Relaxed structures: RhCoAs

Films of RhCoAs with (010) faces were cut to different thicknesses. Each has the bulk's composition, and bare surfaces. The in-plane lattice was held at the bulk's, and all atoms relaxed.

The (010) surface of RhCoAs (Pnma), 3.8 Å film, spin-polarized, relaxed in PBE (VASP):
12
Lattice="7.0086 0 0 0 5.9493 0 0 0 14.8937" pbc="T T F"
As 4.238 1.479 6.238
As 6.275 4.454 6.238
Co 6.733 0.867 6.59
Co 3.78 3.841 6.59
Rh 2.197 0.178 6.883
Rh 1.307 3.153 6.883
Rh 5.702 2.796 8.011
Rh 4.811 5.771 8.011
Co 3.229 2.108 8.304
Co 0.276 5.083 8.304
As 0.734 1.495 8.656
As 2.771 4.47 8.656

The (010) surface of RhCoAs (Pnma), 5.7 Å film, spin-polarized, relaxed in PBE (VASP):
18
Lattice="7.0086 0 0 0 5.9493 0 0 0 16.7875" pbc="T T F"
As 4.288 1.521 6.365
As 6.225 4.495 6.365
Co 6.536 0.836 6.619
Co 3.977 3.811 6.619
Rh 2.256 0.203 6.692
Rh 1.249 3.177 6.692
As 0.886 1.451 8.394
Co 3.206 2.117 8.394
Rh 5.776 2.855 8.394
As 2.619 4.426 8.394
Co 0.298 5.092 8.394
Rh 4.737 5.83 8.394
Rh 2.256 0.203 10.096
Rh 1.249 3.177 10.096
Co 6.536 0.836 10.169
Co 3.977 3.811 10.169
As 4.288 1.521 10.422
As 6.225 4.495 10.422

The (010) surface of RhCoAs (Pnma), 7.6 Å film, spin-polarized, relaxed in PBE (VASP):
24
Lattice="7.0086 0 0 0 5.9493 0 0 0 18.6812" pbc="T T F"
As 4.289 1.518 6.388
As 6.224 4.492 6.388
Co 6.557 0.815 6.6
Co 3.956 3.789 6.6
Rh 2.267 0.198 6.696
Rh 1.237 3.173 6.696
Rh 5.784 2.802 8.343
Rh 4.729 5.776 8.343
As 0.897 1.434 8.401
Co 3.129 2.113 8.423
As 2.607 4.409 8.401
Co 0.375 5.087 8.423
Rh 2.279 0.173 10.338
Co 6.633 0.862 10.258
As 4.402 1.54 10.28
Rh 1.225 3.148 10.338
Co 3.88 3.837 10.258
As 6.111 4.515 10.28
Rh 5.772 2.777 11.986
Rh 4.741 5.751 11.986
Co 3.053 2.16 12.081
Co 0.451 5.134 12.081
As 0.784 1.457 12.293
As 2.72 4.431 12.293
